Crystal record: Rb3K3Hg3Te2Se (Imm2)

This crystal was modelled from RbKHgTe (F-43m) by replacing 33.3% of the Te by Se in an ordered pattern.

Our DFT code relaxed the cell in r2SCAN, with our DFT code's soft PAW datasets, plane waves to 500 eV, Gaussian smearing of 0.02 eV. That geometry also served for the hybrid HSE06 (our DFT code). A copy was also relaxed with PBEsol (our DFT code).

Computing times, on virtual CPUs of a shared AMD EPYC server
Method | k-points | One run
r2SCAN (our DFT code) | 4×4×4 | 2.3 min on 1 CPU
PBEsol (our DFT code) | 4×4×4 | 94 s on 1 CPU
r2SCAN+D4 (our DFT code) | 4×4×4 | 81 s on 1 CPU
HSE06 (our DFT code) | 2×2×2 | 71 s on 1 CPU
DD-RSH-CAM (our DFT code) | 2×2×2 | 92 s on 1 CPU
One run is the wall time to compute the 12-atom cell from scratch, at fixed geometry with those k-points, plus any analysis of its bands, orbitals and charges, which differs between methods. One run of DD-RSH-CAM (our DFT code) leaves out the run for its permittivity.

Spin-orbit coupling is left out of the properties listed below, though the crystal holds Hg and Te.

The crystal is orthorhombic (Imm2). Its primitive cell in POSCAR format:
Rb3K3Hg3Te2Se
1.0
4.1569 -4.1569 0
0 0 -8.3779
8.3305 4.1736 4.189
K Rb Se Te Hg
3 3 1 2 3
Direct
0.6733 0.8366 0.6535
0.9934 0.5165 0.0132
0.3333 0.15 0.3333
0.9919 0.9977 0.0163
0.3333 0.6849 0.3333
0.6748 0.3147 0.6504
0.8333 0.9136 0.3333
0.1664 0.5846 0.6671
0.5002 0.2508 0.9995
0.513 0.7345 0.974
0.8333 0.4225 0.3333
0.1537 0.0938 0.6926

At 0 K, r2SCAN finds a vibration that is very soft or unstable.

Method | Band gap (eV) | Formation energy (eV/atom) | Volume per atom (Å³) | Mean electronic permittivity
r2SCAN | 2.23 | −0.910 | 36.29 | 5.67
HSE06 | 2.46 | n/a | n/a | n/a
PBEsol | 1.81 | −0.726 | 34.63 | 6.70

In r2SCAN the gap is direct in this ordered cell. Local-orbital PBEsol+D3(BJ) in the program SIESTA disagrees on the volume per atom, giving 31.26 Å³. BEEF-vdW in the program VASP disagrees on the volume per atom, giving 39.57 Å³.